Relaxed structures: Ag4Cu

One point defect at a time was put into Ag4Cu: Ag vacancy; N interstitial. The perfect cell has 30 atoms. Its lattice was held, and the atoms relaxed.

Ag4Cu (C2/m), relaxed in r2SCAN:
{"group": "C2/m", "cell": {"a": 9.085, "b": 3.923, "c": 6.424, "beta": 135.0}, "sites": [["Ag", "4i", 0.1002, 0.5, 0.8055], ["Ag", "4i", 0.2055, 0, 0.6053], ["Cu", "2a", 0, 0, 0]]}

Ag4Cu (started in C2/m), relaxed in PBEsol (doubtful: it relaxed to a cell whose proportions differ from the given one's by over 8%):
{"group": "I4/m", "cell": {"a": 6.316, "c": 3.927}, "sites": [["Ag", "8h", 0.1013, 0.7042, 0.5], ["Cu", "2a", 0, 0, 0]]}

Ag4Cu (C2/m), relaxed in r2SCAN+D4:
{"group": "C2/m", "cell": {"a": 9.046, "b": 3.906, "c": 6.396, "beta": 135.0}, "sites": [["Ag", "4i", 0.1002, 0.5, 0.8054], ["Ag", "4i", 0.2054, 0, 0.6052], ["Cu", "2a", 0, 0, 0]]}

A neutral Ag vacancy in Ag4Cu (C2/m), 30-atom cell, relaxed in r2SCAN:
29
Lattice="-3.2119 -3.2119 -5.885 3.2119 3.2119 -5.885 6.4239 -6.4239 0" pbc="T T T"
Ag 1.873 -0.654 -9.852
Ag 4.559 -5.774 -9.791
Cu 3.195 -3.222 -9.811
Cu 6.459 -6.379 -7.898
Ag 5.142 -3.842 -7.873
Ag 3.819 -1.339 -7.864
Ag 2.55 1.296 -7.86
Ag 2.59 -5.081 -7.821
Ag 1.242 -2.56 -7.806
Ag 3.959 -7.745 -7.733
Ag 1.918 -7.075 -5.885
Ag 4.627 -5.792 -5.885
Ag 0.62 -4.548 -5.885
Ag 7.084 -4.511 -5.885
Cu 3.177 -3.174 -5.885
Cu 9.59 -3.249 -5.885
Ag 5.778 -1.893 -5.885
Ag 1.792 -0.657 -5.885
Ag 4.496 0.616 -5.885
Ag 3.959 -7.745 -4.037
Ag 1.242 -2.56 -3.964
Cu 6.459 -6.379 -3.872
Ag 2.59 -5.081 -3.949
Ag 5.142 -3.842 -3.897
Ag 3.819 -1.339 -3.906
Ag 2.55 1.296 -3.91
Ag 4.559 -5.774 -1.979
Cu 3.195 -3.222 -1.959
Ag 1.873 -0.654 -1.918

A neutral Ag vacancy in Ag4Cu (C2/m), 30-atom cell, relaxed in PBEsol (doubtful: it relaxed to a cell whose proportions differ from the given one's by over 8%):
29
Lattice="-3.158 -3.158 -5.8904 3.158 3.158 -5.8904 6.316 -6.316 0" pbc="T T T"
Ag 1.85 -0.648 -9.857
Ag 4.476 -5.668 -9.804
Cu 3.142 -3.165 -9.822
Cu 6.345 -6.277 -7.902
Ag 5.06 -3.786 -7.873
Ag 3.761 -1.311 -7.866
Ag 2.502 1.269 -7.862
Ag 3.89 -7.606 -7.754
Ag 2.537 -5.007 -7.833
Ag 1.22 -2.514 -7.822
Ag 1.891 -6.956 -5.89
Ag 4.537 -5.695 -5.89
Ag 0.614 -4.453 -5.89
Ag 6.971 -4.429 -5.89
Cu 9.445 -3.184 -5.89
Cu 3.13 -3.133 -5.89
Ag 5.676 -1.866 -5.89
Ag 1.763 -0.658 -5.89
Ag 4.413 0.614 -5.89
Ag 3.89 -7.606 -4.026
Ag 1.22 -2.514 -3.959
Cu 6.345 -6.277 -3.878
Ag 2.537 -5.007 -3.948
Ag 5.06 -3.786 -3.908
Ag 3.761 -1.311 -3.915
Ag 2.502 1.269 -3.918
Ag 4.476 -5.668 -1.977
Cu 3.142 -3.165 -1.958
Ag 1.85 -0.648 -1.924

A neutral Ag vacancy in Ag4Cu (C2/m), 30-atom cell, relaxed in r2SCAN+D4:
29
Lattice="-3.1982 -3.1982 -5.8592 3.1982 3.1982 -5.8592 6.3964 -6.3964 0" pbc="T T T"
Cu 3.179 -3.208 -9.767
Ag 1.864 -0.651 -9.812
Ag 4.54 -5.749 -9.747
Cu 6.43 -6.355 -7.861
Ag 2.58 -5.058 -7.786
Ag 5.124 -3.825 -7.841
Ag 1.232 -2.547 -7.77
Ag 3.801 -1.335 -7.83
Ag 2.538 1.289 -7.825
Ag 3.946 -7.713 -7.693
Ag 1.908 -7.043 -5.859
Ag 4.61 -5.766 -5.859
Ag 0.616 -4.526 -5.859
Ag 7.056 -4.489 -5.859
Cu 3.167 -3.161 -5.859
Cu 9.554 -3.233 -5.859
Ag 5.753 -1.886 -5.859
Ag 1.78 -0.656 -5.859
Ag 4.474 0.61 -5.859
Ag 3.946 -7.713 -4.025
Cu 6.43 -6.355 -3.858
Ag 2.58 -5.058 -3.933
Ag 5.124 -3.825 -3.877
Ag 1.232 -2.547 -3.948
Ag 3.801 -1.335 -3.888
Ag 2.538 1.289 -3.894
Ag 4.54 -5.749 -1.971
Cu 3.179 -3.208 -1.951
Ag 1.864 -0.651 -1.906

A neutral N interstitial in Ag4Cu (C2/m), 30-atom cell, relaxed in r2SCAN:
{"group": "C2/m", "cell": {"a": 9.085, "b": 11.77, "c": 9.085, "beta": 90.0}, "sites": [["Ag", "4i", 0.0932, 0, 0.3027], ["Ag", "4i", 0.1075, 0.5, 0.7827], ["Ag", "4i", 0.1934, 0, 0.5939], ["Ag", "4i", 0.2207, 0.5, 0.1045], ["Ag", "8j", 0.0945, 0.1712, 0.8002], ["Ag", "8j", 0.099, 0.3358, 0.3039], ["Ag", "8j", 0.1943, 0.1683, 0.0969], ["Ag", "8j", 0.2003, 0.3322, 0.5953], ["Cu", "2a", 0, 0, 0], ["Cu", "2d", 0, 0.5, 0.5], ["Cu", "4g", 0, 0.3369, 0], ["Cu", "4h", 0, 0.1697, 0.5], ["N", "2b", 0, 0.5, 0]]}

A neutral N interstitial in Ag4Cu (C2/m), 30-atom cell, relaxed in PBEsol (doubtful: it relaxed to a cell whose proportions differ from the given one's by over 8%):
{"group": "C2/m", "cell": {"a": 8.932, "b": 11.781, "c": 8.932, "beta": 90.0}, "sites": [["Ag", "4i", 0.0927, 0, 0.3016], ["Ag", "4i", 0.1071, 0.5, 0.783], ["Ag", "4i", 0.1951, 0, 0.5934], ["Ag", "4i", 0.22, 0.5, 0.1047], ["Ag", "8j", 0.0948, 0.1708, 0.7993], ["Ag", "8j", 0.0987, 0.3356, 0.3025], ["Ag", "8j", 0.196, 0.1678, 0.0969], ["Ag", "8j", 0.2013, 0.3322, 0.5955], ["Cu", "2a", 0, 0, 0], ["Cu", "2d", 0, 0.5, 0.5], ["Cu", "4g", 0, 0.3367, 0], ["Cu", "4h", 0, 0.1695, 0.5], ["N", "2b", 0, 0.5, 0]]}

A neutral N interstitial in Ag4Cu (C2/m), 30-atom cell, relaxed in r2SCAN+D4:
{"group": "C2/m", "cell": {"a": 9.046, "b": 11.718, "c": 9.046, "beta": 90.0}, "sites": [["Ag", "4i", 0.0933, 0, 0.3027], ["Ag", "4i", 0.1073, 0.5, 0.7828], ["Ag", "4i", 0.1934, 0, 0.5939], ["Ag", "4i", 0.2205, 0.5, 0.1046], ["Ag", "8j", 0.0945, 0.1712, 0.8002], ["Ag", "8j", 0.0991, 0.3359, 0.3036], ["Ag", "8j", 0.1948, 0.1681, 0.0969], ["Ag", "8j", 0.2002, 0.3322, 0.5953], ["Cu", "2a", 0, 0, 0], ["Cu", "2d", 0, 0.5, 0.5], ["Cu", "4g", 0, 0.3362, 0], ["Cu", "4h", 0, 0.1696, 0.5], ["N", "2b", 0, 0.5, 0]]}
